Relaxed structures: In3AlP3Sb

In In3AlP3Sb, every Sb atom was replaced by As or Bi. Each began in the structure of In3AlP3Sb, and the atoms and the lattice relaxed within its symmetry.

In3AlP3Sb (Cm), relaxed in r2SCAN (our DFT code):
{"group": "Cm", "cell": {"a": 13.931, "b": 4.205, "c": 7.309, "beta": 99.91}, "sites": [["Al", "2a", 0.4974, 0, 0.4995], ["In", "2a", 0.0138, 0, 0.0053], ["In", "2a", 0.2385, 0, 0.7187], ["In", "2a", 0.2501, 0.5, 0.2746], ["P", "2a", 0.052, 0, 0.6631], ["P", "2a", 0.0636, 0.5, 0.2119], ["P", "2a", 0.3235, 0, 0.4397], ["Sb", "2a", 0.311, 0.5, 0.9371]]}

In3AlP3Sb (Cm), relaxed in GAM (VASP):
{"group": "Cm", "cell": {"a": 14.061, "b": 4.247, "c": 7.401, "beta": 99.83}, "sites": [["Al", "2a", 0.4969, 0, 0.4979], ["In", "2a", 0.014, 0, 0.0066], ["In", "2a", 0.2379, 0, 0.7165], ["In", "2a", 0.2507, 0.5, 0.2768], ["P", "2a", 0.052, 0, 0.6609], ["P", "2a", 0.0644, 0.5, 0.2139], ["P", "2a", 0.3239, 0, 0.4404], ["Sb", "2a", 0.3103, 0.5, 0.9369]]}

In3AlP3Sb (Cm), relaxed in r2SCAN+D3(BJ) (our DFT code):
{"group": "Cm", "cell": {"a": 13.869, "b": 4.185, "c": 7.273, "beta": 99.92}, "sites": [["Al", "2a", 0.4974, 0, 0.4997], ["In", "2a", 0.0141, 0, 0.0052], ["In", "2a", 0.2383, 0, 0.7185], ["In", "2a", 0.25, 0.5, 0.2747], ["P", "2a", 0.0518, 0, 0.663], ["P", "2a", 0.0635, 0.5, 0.212], ["P", "2a", 0.3236, 0, 0.4396], ["Sb", "2a", 0.3112, 0.5, 0.9372]]}

In3AlP3Sb (Cm), relaxed in HISS (our DFT code):
{"group": "Cm", "cell": {"a": 13.844, "b": 4.176, "c": 7.262, "beta": 99.89}, "sites": [["Al", "2a", 0.4973, 0, 0.4994], ["In", "2a", 0.0137, 0, 0.0053], ["In", "2a", 0.2388, 0, 0.7196], ["In", "2a", 0.25, 0.5, 0.2739], ["P", "2a", 0.0527, 0, 0.6646], ["P", "2a", 0.0637, 0.5, 0.2104], ["P", "2a", 0.3225, 0, 0.4395], ["Sb", "2a", 0.3113, 0.5, 0.9372]]}

In3AlP3As (Cm), relaxed in r2SCAN+D3(BJ) (our DFT code):
{"group": "Cm", "cell": {"a": 13.634, "b": 4.112, "c": 7.129, "beta": 99.97}, "sites": [["Al", "2a", 0.4995, 0, 0.4996], ["As", "2a", 0.3104, 0.5, 0.9371], ["In", "2a", 0.0047, 0, 0.001], ["In", "2a", 0.2444, 0, 0.7362], ["In", "2a", 0.2513, 0.5, 0.2623], ["P", "2a", 0.0544, 0, 0.6667], ["P", "2a", 0.0618, 0.5, 0.2059], ["P", "2a", 0.3235, 0, 0.4412]]}

In3AlP3Bi (Cm), relaxed in PBEsol (our DFT code):
{"group": "Cm", "cell": {"a": 13.979, "b": 4.204, "c": 7.348, "beta": 99.77}, "sites": [["Al", "2a", 0.4967, 0, 0.4997], ["Bi", "2a", 0.3122, 0.5, 0.9386], ["In", "2a", 0.0186, 0, 0.0066], ["In", "2a", 0.2355, 0, 0.7108], ["In", "2a", 0.2488, 0.5, 0.2799], ["P", "2a", 0.0507, 0, 0.662], ["P", "2a", 0.0639, 0.5, 0.2135], ["P", "2a", 0.3234, 0, 0.4388]]}

In3AlP3Bi (Cm), relaxed in GAM (VASP):
{"group": "Cm", "cell": {"a": 14.207, "b": 4.272, "c": 7.524, "beta": 99.56}, "sites": [["Al", "2a", 0.4961, 0, 0.4977], ["Bi", "2a", 0.3109, 0.5, 0.9377], ["In", "2a", 0.0188, 0, 0.0097], ["In", "2a", 0.2342, 0, 0.7061], ["In", "2a", 0.25, 0.5, 0.2828], ["P", "2a", 0.0505, 0, 0.6583], ["P", "2a", 0.0654, 0.5, 0.2177], ["P", "2a", 0.3242, 0, 0.4399]]}

In3AlP3Bi (Cm), relaxed in r2SCAN+D3(BJ) (our DFT code):
{"group": "Cm", "cell": {"a": 13.972, "b": 4.205, "c": 7.335, "beta": 99.8}, "sites": [["Al", "2a", 0.4966, 0, 0.4995], ["Bi", "2a", 0.3119, 0.5, 0.9381], ["In", "2a", 0.0179, 0, 0.0065], ["In", "2a", 0.2358, 0, 0.7117], ["In", "2a", 0.2493, 0.5, 0.2797], ["P", "2a", 0.0508, 0, 0.6614], ["P", "2a", 0.0641, 0.5, 0.2141], ["P", "2a", 0.3237, 0, 0.439]]}

In3AlP3Bi (Cm), relaxed in HISS (our DFT code):
{"group": "Cm", "cell": {"a": 13.93, "b": 4.2, "c": 7.31, "beta": 99.81}, "sites": [["Al", "2a", 0.4965, 0, 0.4992], ["Bi", "2a", 0.3117, 0.5, 0.9377], ["In", "2a", 0.017, 0, 0.0064], ["In", "2a", 0.2367, 0, 0.7138], ["In", "2a", 0.2495, 0.5, 0.2787], ["P", "2a", 0.0517, 0, 0.6631], ["P", "2a", 0.0643, 0.5, 0.2122], ["P", "2a", 0.3226, 0, 0.4389]]}

In3AlP3As (Cm), held on the lattice of In3AlP3Sb, relaxed in r2SCAN (our DFT code):
{"group": "Cm", "cell": {"a": 13.931, "b": 4.206, "c": 7.309, "beta": 99.92}, "sites": [["Al", "2a", 0.4992, 0, 0.4988], ["As", "2a", 0.3101, 0.5, 0.9369], ["In", "2a", 0.0042, 0, 0.0016], ["In", "2a", 0.245, 0, 0.7368], ["In", "2a", 0.2517, 0.5, 0.2619], ["P", "2a", 0.0549, 0, 0.6672], ["P", "2a", 0.0619, 0.5, 0.2058], ["P", "2a", 0.3231, 0, 0.4412]]}

In3AlP3As (Cm), held on the lattice of In3AlP3Sb, relaxed in PBEsol (our DFT code):
{"group": "Cm", "cell": {"a": 13.869, "b": 4.19, "c": 7.271, "beta": 99.95}, "sites": [["Al", "2a", 0.4993, 0, 0.4991], ["As", "2a", 0.3102, 0.5, 0.9369], ["In", "2a", 0.0045, 0, 0.0016], ["In", "2a", 0.2448, 0, 0.7365], ["In", "2a", 0.2515, 0.5, 0.2621], ["P", "2a", 0.0549, 0, 0.6677], ["P", "2a", 0.062, 0.5, 0.2052], ["P", "2a", 0.3228, 0, 0.4409]]}

In3AlP3As (Cm), held on the lattice of In3AlP3Sb, relaxed in r2SCAN+D3(BJ) (our DFT code):
{"group": "Cm", "cell": {"a": 13.869, "b": 4.185, "c": 7.273, "beta": 99.92}, "sites": [["Al", "2a", 0.4992, 0, 0.4989], ["As", "2a", 0.3101, 0.5, 0.9369], ["In", "2a", 0.0043, 0, 0.0014], ["In", "2a", 0.2449, 0, 0.7366], ["In", "2a", 0.2516, 0.5, 0.262], ["P", "2a", 0.0548, 0, 0.6671], ["P", "2a", 0.0619, 0.5, 0.2058], ["P", "2a", 0.3232, 0, 0.4412]]}

In3AlP3As (Cm), held on the lattice of In3AlP3Sb, relaxed in HISS (our DFT code):
{"group": "Cm", "cell": {"a": 13.844, "b": 4.176, "c": 7.262, "beta": 99.89}, "sites": [["Al", "2a", 0.4991, 0, 0.4988], ["As", "2a", 0.3103, 0.5, 0.9369], ["In", "2a", 0.0042, 0, 0.0016], ["In", "2a", 0.2452, 0, 0.7372], ["In", "2a", 0.2515, 0.5, 0.2615], ["P", "2a", 0.0554, 0, 0.6687], ["P", "2a", 0.062, 0.5, 0.2045], ["P", "2a", 0.3223, 0, 0.4409]]}
